Relaxed structures: MgSiO3

In MgSiO3, every Mg atom was replaced by Zn or Sn. Each began in the structure of MgSiO3, and the atoms and the lattice relaxed within its symmetry.

MgSiO3 (R-3), relaxed in PBEsol (GPAW):
{"group": "R-3", "cell": {"a": 4.763, "c": 13.61}, "sites": [["Mg", "6c", 0, 0, 0.3601], ["O", "18f", 0.012, 0.6307, 0.426], ["Si", "6c", 0, 0, 0.1578]]}
